Tb4Fe7Ge6 (Im-3m)

The starting structure is that of Tm4Os7Ge6 (Im-3m), with Tm replaced by Tb, and Os replaced by Fe.

VASP relaxed the atoms and the lattice in PBE, with PBE PAW potentials (Fe_pv, Ge_d, Tb_3), a 520 eV cutoff, Gaussian smearing of 0.1 eV and 5×5×5 k-points along the computed cell's own vectors. The spins are collinear and spin–orbit coupling is left out, so no moment has an orbital part. An atom's moment is the part within a sphere round it, so the atoms' moments needn't add up to the cell's. In a test, such moments on V to Ni lay typically 0.2 to 0.4 μB from measured ordered moments. In a test, a search of spin orders like the one below ended with antiparallel spins for three in four known antiferromagnets, and with parallel ones for seven in eight ferromagnets.

Computing times, on virtual CPUs of a shared server
Method | k-points | Work | Runs | Total CPU time
PBE (VASP) | 5×5×5 | 1 cell of 17 atoms, relaxed | 6 | 6.4 h
A total includes any relaxation, mostly from another method's geometry, and further runs for band edges, spin states, other properties or references, whose cells and meshes can differ.

The 4f electrons of Tb are frozen in the core, as in Tb³⁺, so no computed moment includes theirs. By Hund's rules the free ion has 9 μB, from spin and orbit together, and a crystal's field can lower that. The PBE formation energy is against the pure elements, each relaxed by the same method, and has no fitted corrections. In a test on known compounds, such values lay typically 0.05 eV per atom from measured enthalpies, and over 0.18 in one case of ten. It doesn't show whether the crystal is stable against other compounds.

The crystal is cubic (Im-3m). Its 17-atom cell in fractional coordinates:
a, b, c = 7.139, 7.139, 7.139 Å; α, β, γ = 109.47°, 109.47°, 109.47°
Fe 0.75 0.25 0.5
Fe 0.75 0.5 0.25
Fe 0.5 0.25 0.75
Fe 0.25 0.5 0.75
Fe 0.25 0.75 0.5
Fe 0.5 0.75 0.25
Fe 0 0 0
Ge 0.6719 0.6719 0
Ge 0.3281 0 0.3281
Ge 0 0.3281 0.3281
Ge 0.3281 0.3281 0
Ge 0.6719 0 0.6719
Ge 0 0.6719 0.6719
Tb 0 0 0.5
Tb 0 0.5 0
Tb 0.5 0 0
Tb 0.5 0.5 0.5

Spin moments in μB, without the 4f electrons of Tb, in the same order of atoms:
PBE: 1.62 1.62 1.62 1.62 1.62 1.62 −2.38 −0.04 −0.04 −0.04 −0.04 −0.04 −0.04 −0.18 −0.18 −0.18 −0.18

Property | Method and value
Net spin moment of the 17-atom cell, without the 4f electrons of Tb | PBE gives 6.26 μB
Formation energy | PBE gives −0.378 eV/atom
Volume | PBE gives 16.47 Å³ per atom

In PBE the state given has antiparallel spins that don't cancel, and no gap or one of under 0.1 eV. Its spins started with sizes of 3 μB on Fe. The crystal was first relaxed from a start with parallel spins, and two other patterns of signs were then tried at that geometry. The lower lay 60 meV per atom of Fe below the first state, so it was relaxed in its turn and is the one given. The first had parallel spins, with a net moment of 10.49 μB for this cell. An order that wasn't tried may lie lower. The relaxation kept the symmetry of the atoms and their starting spins. Any distortions of under 0.02 Å were then averaged out.